Magnetic moments of K6TiV2F18 (P-3m1)

The starting structure is that of Na2TiF6 (P-3m1), with the Ti on one of its sites replaced by V, and Na replaced by K.

VASP relaxed the atoms and the lattice in PBE+U, with PBE PAW potentials (F, K_sv, Ti_pv, V_pv), a 520 eV cutoff, Gaussian smearing of 0.05 eV, U = 3.25 eV on V d and 3×3×5 k-points along the computed cell's own vectors. r2SCAN was run once at that geometry, with no U, from the same starting spins. The spins are collinear and spin–orbit coupling is left out, so no moment has an orbital part. An atom's moment is the part within a sphere round it, so the atoms' moments needn't add up to the cell's. In a test, such moments on V to Ni lay typically 0.2 to 0.4 μB from measured ordered moments. In a test, a search of spin orders like the one below ended with antiparallel spins for three in four known antiferromagnets, and with parallel ones for seven in eight ferromagnets.

Computing times, on virtual CPUs of a shared Intel Xeon server
Method | k-points | Work | Runs | Total CPU time
PBE+U (VASP) | 3×3×5 | 1 cell of 27 atoms, relaxed | 4 | 3 h
r2SCAN (VASP) | 3×3×5 | 1 cell of 27 atoms, fixed geometry | 1 | 1.8 h
A total includes any relaxation, mostly from another method's geometry, and further runs for band edges, spin states, other properties or references, whose cells and meshes can differ.

A machine-learned potential finds that the relaxed structure, once disturbed, distorts and gains about 42 meV per atom or more. The PBE+U formation energy is against the pure elements, each relaxed by the same method but with no U on V. It includes the fitted corrections of Wang et al. (2021) that the Materials Project uses: −0.462 eV for each F and −1.700 eV for each V. In a test on known compounds, such values lay typically 0.05 eV per atom from measured enthalpies, and over 0.18 in one case of ten. It doesn't show whether the crystal is stable against other compounds.

The crystal is trigonal, P-3m1 (No. 164), with a = 10.770 Å, c = 4.903 Å. These and the sites are of the conventional cell, and the computed one has 27 atoms.

Element | Site | Position | Spin moment in PBE+U (μB) | Spin moment in r2SCAN (μB)
F | 6i | 0.1639, 0.5820, 0.2945 | 0.00 | 0.00
F | 6i | 0.4978, 0.2489, 0.2794 | 0.00 | 0.00
F | 6i | 0.0853, 0.1706, 0.2116 | 0.00 | 0.00
K | 6g | 0, 0.3425, 0 | 0.00 | 0.00
Ti | 1a | 0, 0, 0 | 0.00 | 0.00
V | 2d | 2/3, 1/3, 0.4930 | 0.98 | 0.97

Net spin moment of the 27-atom cell: PBE+U gives 2.00 μB, r2SCAN gives 2.00 μB
Formation energy: PBE+U gives −3.260 eV/atom
Volume: PBE+U gives 18.24 Å³ per atom

In PBE+U the state given has parallel spins, and a gap at the computed k-points. Its spins started with sizes of 0.6 μB on Ti and 3 μB on V. The crystal was first relaxed from a start with parallel spins, and one other pattern of signs was then tried at that geometry. The first state is the one given. The other had antiparallel spins that cancel, and lay within 1 meV per atom of V of it, above or below. So small a difference leaves the true order open. The relaxation kept the symmetry of the atoms and their starting spins. Any distortions of under 0.02 Å were then averaged out.